Relaxed structures: IrCo2Ag

The amount of Ni in IrCo2Ag was varied, by putting it in place of one Co atom (next to 9 Co and 3 Ir) in cells of 32 and 8 atoms. In each cell the atoms and the lattice relaxed.

Ni substituting for Co (next to 9 Co and 3 Ir) in IrCo2Ag (R-3m), 6.25% Ni, spin-polarized, relaxed in PBEsol (VASP):
{"group": "R3m", "cell": {"a": 5.308, "c": 51.352}, "sites": [["Ag", "3a", 0, 0, 0.3094], ["Ag", "3a", 0, 0, 0.6909], ["Ag", "9b", 0.0001, 0.5001, 0.6911], ["Ag", "9b", 0.1667, 0.3334, 0.6422], ["Co", "3a", 0, 0, 0.0685], ["Co", "3a", 0, 0, 0.4375], ["Co", "3a", 0, 0, 0.9313], ["Co", "9b", 0.0057, 0.5028, 0.9317], ["Co", "9b", 0.167, 0.3341, 0.4018], ["Co", "9b", 0.1671, 0.3343, 0.7709], ["Co", "9b", 0.1686, 0.3371, 0.8958], ["Ir", "3a", 0, 0, 0.1885], ["Ir", "3a", 0, 0, 0.8116], ["Ir", "9b", 0.1668, 0.3336, 0.5218], ["Ir", "9b", 0.1668, 0.3336, 0.1447], ["Ni", "3a", 0, 0, 0.5622]]}

Ni substituting for Co (next to 9 Co and 3 Ir) in IrCo2Ag (R-3m), 6.25% Ni, spin-polarized, relaxed in r2SCAN (our DFT code):
{"group": "R3m", "cell": {"a": 5.349, "c": 52.115}, "sites": [["Ag", "3a", 0, 0, 0.3081], ["Ag", "3a", 0, 0, 0.6915], ["Ag", "9b", 0.0007, 0.5003, 0.3091], ["Ag", "9b", 0.1668, 0.3336, 0.0246], ["Co", "3a", 0, 0, 0.0691], ["Co", "3a", 0, 0, 0.438], ["Co", "3a", 0, 0, 0.9324], ["Co", "9b", 0.006, 0.503, 0.5622], ["Co", "9b", 0.1667, 0.3333, 0.2637], ["Co", "9b", 0.1667, 0.3334, 0.4026], ["Co", "9b", 0.1682, 0.3363, 0.7712], ["Ir", "3a", 0, 0, 0.1887], ["Ir", "3a", 0, 0, 0.8117], ["Ir", "9b", 0, 0.5, 0.1881], ["Ir", "9b", 0.1667, 0.3334, 0.145], ["Ni", "3a", 0, 0, 0.5612]]}

Ni substituting for Co (next to 9 Co and 3 Ir) in IrCo2Ag (R-3m), 25% Ni, spin-polarized, relaxed in PBEsol (VASP):
8
Lattice="-1.3284 2.3009 0 1.3284 2.3009 0 1.3284 -0.767 -17.0888" pbc="T T T"
Ag 1.328 2.301 -15.842
Co 0 1.534 -13.582
Co 1.328 0.767 -11.75
Ir 1.328 2.301 -9.665
Ir 0 1.534 -7.433
Ni 0 3.068 -5.349
Co 1.328 2.301 -3.492
Ag 0 1.534 -1.242

Ni substituting for Co (next to 9 Co and 3 Ir) in IrCo2Ag (R-3m), 25% Ni, spin-polarized, relaxed in r2SCAN (our DFT code):
8
Lattice="-1.3358 2.3137 0 1.3358 2.3137 0 1.3358 -0.7712 -17.3779" pbc="T T T"
Ag 1.336 2.314 -16.093
Co 0 1.542 -13.776
Co 1.336 0.771 -11.927
Ir 1.336 2.314 -9.818
Ir 0 1.542 -7.573
Ni 0 3.085 -5.492
Co 1.336 2.314 -3.567
Ag 0 1.542 -1.265
